Relaxed structures: Zr2VWSe8

Biaxial strain was applied to a sheet of Zr2VWSe8 in its plane. Positive strain is tensile. Only the atoms relaxed in the strained cells.

A sheet of Zr2VWSe8, +1.2% biaxial strain in its plane, spin-polarized, not the ground state, relaxed in PBEsol:
12
Lattice="0 -7.1004 0 6.1381 3.5502 0 0 0 16.234" pbc="T T F"
Se 1.951 -3.55 6.502
Se 5.212 -1.763 6.549
Se 1.975 0 6.475
Se 5.212 1.763 6.549
V 0 -3.55 8.117
Zr 3.069 -1.775 8.117
W 0 0 8.117
Zr 3.069 1.775 8.117
Se 0.926 -5.314 9.685
Se 0.926 -1.787 9.685
Se 4.188 0 9.732
Se 4.163 -3.55 9.759

A sheet of Zr2VWSe8, +2.4% biaxial strain in its plane, spin-polarized, not the ground state, relaxed in PBEsol:
12
Lattice="0 -7.1845 0 6.2109 3.5923 0 0 0 16.234" pbc="T T F"
Se 1.975 -3.592 6.523
Se 1.996 0 6.495
Se 5.274 -1.79 6.567
Se 5.274 1.79 6.567
V 0 -3.592 8.117
Zr 3.105 -1.796 8.117
W 0 0 8.117
Zr 3.105 1.796 8.117
Se 0.936 -5.382 9.667
Se 4.215 -3.592 9.739
Se 0.936 -1.802 9.667
Se 4.236 0 9.711

A sheet of Zr2VWSe8, +3.6% biaxial strain in its plane, spin-polarized, not the ground state, relaxed in PBEsol:
12
Lattice="0 -7.2687 0 6.2836 3.6344 0 0 0 16.234" pbc="T T F"
Se 1.998 -3.634 6.546
Se 2.016 0 6.515
Se 5.337 -1.817 6.585
Se 5.337 1.817 6.585
V 0 -3.634 8.117
Zr 3.142 -1.817 8.117
W 0 0 8.117
Zr 3.142 1.817 8.117
Se 0.947 -5.452 9.649
Se 0.947 -1.817 9.649
Se 4.268 -3.634 9.719
Se 4.285 0 9.688
